Relaxed structures: CdZn2S3

In CdZn2S3, every Cd atom was replaced by Mg or Hg. Each began in the structure of CdZn2S3, and the atoms and the lattice relaxed within its symmetry.

CdZn2S3 (P63mc), relaxed in r2SCAN (our DFT code):
{"group": "P6_3mc", "cell": {"a": 3.906, "c": 19.447}, "sites": [["Cd", "2b", "1/3", "2/3", 0.6694], ["S", "2b", "1/3", "2/3", 0.1151], ["S", "2b", "1/3", "2/3", 0.4578], ["S", "2b", "1/3", "2/3", 0.7994], ["Zn", "2b", "1/3", "2/3", 0.3378], ["Zn", "2b", "1/3", "2/3", 0.9955]]}

CdZn2S3 (P63mc), relaxed in HSE06 (VASP):
{"group": "P6_3mc", "cell": {"a": 3.935, "c": 19.496}, "sites": [["Cd", "2b", "1/3", "2/3", 0.6688], ["S", "2b", "1/3", "2/3", 0.1159], ["S", "2b", "1/3", "2/3", 0.458], ["S", "2b", "1/3", "2/3", 0.7991], ["Zn", "2b", "1/3", "2/3", 0.3374], ["Zn", "2b", "1/3", "2/3", 0.9957]]}

CdZn2S3 (P63mc), relaxed in LDA (CP2K):
{"group": "P6_3mc", "cell": {"a": 3.843, "c": 19.208}, "sites": [["Cd", "2b", "1/3", "2/3", 0.6699], ["S", "2b", "1/3", "2/3", 0.1145], ["S", "2b", "1/3", "2/3", 0.4577], ["S", "2b", "1/3", "2/3", 0.7998], ["Zn", "2b", "1/3", "2/3", 0.3378], ["Zn", "2b", "1/3", "2/3", 0.9952]]}

MgZn2S3 (P63mc), relaxed in r2SCAN (our DFT code):
{"group": "P6_3mc", "cell": {"a": 3.871, "c": 19.043}, "sites": [["Mg", "2b", "1/3", "2/3", 0.6665], ["S", "2b", "1/3", "2/3", 0.1206], ["S", "2b", "1/3", "2/3", 0.4586], ["S", "2b", "1/3", "2/3", 0.7956], ["Zn", "2b", "1/3", "2/3", 0.3357], ["Zn", "2b", "1/3", "2/3", 0.9979]]}

MgZn2S3 (P63mc), relaxed in PBEsol (our DFT code):
{"group": "P6_3mc", "cell": {"a": 3.85, "c": 18.976}, "sites": [["Mg", "2b", "1/3", "2/3", 0.6668], ["S", "2b", "1/3", "2/3", 0.1199], ["S", "2b", "1/3", "2/3", 0.4585], ["S", "2b", "1/3", "2/3", 0.7962], ["Zn", "2b", "1/3", "2/3", 0.336], ["Zn", "2b", "1/3", "2/3", 0.9976]]}

MgZn2S3 (P63mc), relaxed in HSE06 (VASP):
{"group": "P6_3mc", "cell": {"a": 3.883, "c": 19.046}, "sites": [["Mg", "2b", "1/3", "2/3", 0.6664], ["S", "2b", "1/3", "2/3", 0.1214], ["S", "2b", "1/3", "2/3", 0.4587], ["S", "2b", "1/3", "2/3", 0.7951], ["Zn", "2b", "1/3", "2/3", 0.3353], ["Zn", "2b", "1/3", "2/3", 0.9982]]}

MgZn2S3 (P63mc), relaxed in LDA (CP2K):
{"group": "P6_3mc", "cell": {"a": 3.82, "c": 18.877}, "sites": [["Mg", "2b", "1/3", "2/3", 0.6671], ["S", "2b", "1/3", "2/3", 0.1189], ["S", "2b", "1/3", "2/3", 0.4584], ["S", "2b", "1/3", "2/3", 0.7971], ["Zn", "2b", "1/3", "2/3", 0.3363], ["Zn", "2b", "1/3", "2/3", 0.9971]]}

HgZn2S3 (P63mc), relaxed in r2SCAN (our DFT code):
{"group": "P6_3mc", "cell": {"a": 3.907, "c": 19.563}, "sites": [["Hg", "2b", "1/3", "2/3", 0.6716], ["S", "2b", "1/3", "2/3", 0.1134], ["S", "2b", "1/3", "2/3", 0.4571], ["S", "2b", "1/3", "2/3", 0.8001], ["Zn", "2b", "1/3", "2/3", 0.3379], ["Zn", "2b", "1/3", "2/3", 0.9949]]}

HgZn2S3 (P63mc), relaxed in PBEsol (our DFT code):
{"group": "P6_3mc", "cell": {"a": 3.883, "c": 19.395}, "sites": [["Hg", "2b", "1/3", "2/3", 0.6713], ["S", "2b", "1/3", "2/3", 0.1138], ["S", "2b", "1/3", "2/3", 0.4573], ["S", "2b", "1/3", "2/3", 0.8], ["Zn", "2b", "1/3", "2/3", 0.3376], ["Zn", "2b", "1/3", "2/3", 0.9949]]}

HgZn2S3 (P63mc), relaxed in HSE06 (VASP):
{"group": "P6_3mc", "cell": {"a": 3.937, "c": 19.558}, "sites": [["Hg", "2b", "1/3", "2/3", 0.6704], ["S", "2b", "1/3", "2/3", 0.1148], ["S", "2b", "1/3", "2/3", 0.4575], ["S", "2b", "1/3", "2/3", 0.7996], ["Zn", "2b", "1/3", "2/3", 0.3375], ["Zn", "2b", "1/3", "2/3", 0.9952]]}

HgZn2S3 (P63mc), relaxed in LDA (CP2K):
{"group": "P6_3mc", "cell": {"a": 3.844, "c": 19.269}, "sites": [["Hg", "2b", "1/3", "2/3", 0.6716], ["S", "2b", "1/3", "2/3", 0.1134], ["S", "2b", "1/3", "2/3", 0.4572], ["S", "2b", "1/3", "2/3", 0.8001], ["Zn", "2b", "1/3", "2/3", 0.3378], ["Zn", "2b", "1/3", "2/3", 0.9948]]}

MgZn2S3 (P63mc), held on the lattice of CdZn2S3, relaxed in r2SCAN (our DFT code):
{"group": "P6_3mc", "cell": {"a": 3.906, "c": 19.447}, "sites": [["Mg", "2b", "1/3", "2/3", 0.6665], ["S", "2b", "1/3", "2/3", 0.1202], ["S", "2b", "1/3", "2/3", 0.4583], ["S", "2b", "1/3", "2/3", 0.7955], ["Zn", "2b", "1/3", "2/3", 0.3363], ["Zn", "2b", "1/3", "2/3", 0.9983]]}

MgZn2S3 (P63mc), held on the lattice of CdZn2S3, relaxed in PBEsol (our DFT code):
{"group": "P6_3mc", "cell": {"a": 3.878, "c": 19.298}, "sites": [["Mg", "2b", "1/3", "2/3", 0.6668], ["S", "2b", "1/3", "2/3", 0.1195], ["S", "2b", "1/3", "2/3", 0.4583], ["S", "2b", "1/3", "2/3", 0.7961], ["Zn", "2b", "1/3", "2/3", 0.3364], ["Zn", "2b", "1/3", "2/3", 0.9979]]}

MgZn2S3 (P63mc), held on the lattice of CdZn2S3, relaxed in HSE06 (VASP):
{"group": "P6_3mc", "cell": {"a": 3.934, "c": 19.495}, "sites": [["Mg", "2b", "1/3", "2/3", 0.6663], ["S", "2b", "1/3", "2/3", 0.121], ["S", "2b", "1/3", "2/3", 0.4585], ["S", "2b", "1/3", "2/3", 0.795], ["Zn", "2b", "1/3", "2/3", 0.3357], ["Zn", "2b", "1/3", "2/3", 0.9985]]}

MgZn2S3 (P63mc), held on the lattice of CdZn2S3, relaxed in LDA (CP2K):
{"group": "P6_3mc", "cell": {"a": 3.843, "c": 19.208}, "sites": [["Mg", "2b", "1/3", "2/3", 0.6671], ["S", "2b", "1/3", "2/3", 0.1184], ["S", "2b", "1/3", "2/3", 0.4581], ["S", "2b", "1/3", "2/3", 0.797], ["Zn", "2b", "1/3", "2/3", 0.3369], ["Zn", "2b", "1/3", "2/3", 0.9974]]}
